Relaxed structures: Ag5CdSn2

In Ag5CdSn2, every Sn atom was replaced by Al, Ge or Pb. Each began in the structure of Ag5CdSn2, and the atoms and the lattice relaxed within its symmetry.

Ag5CdPb2 (Pmm2), held on the lattice of Ag5CdSn2, relaxed in PBEsol:
{"group": "Pmm2", "cell": {"a": 4.743, "b": 6.081, "c": 5.207}, "sites": [["Ag", "1b", 0, 0.5, 0.6912], ["Ag", "2g", 0, 0.2548, 0.1613], ["Ag", "2h", 0.5, 0.2564, 0.8393], ["Cd", "1c", 0.5, 0, 0.294], ["Pb", "1a", 0, 0, 0.6686], ["Pb", "1d", 0.5, 0.5, 0.3451]]}
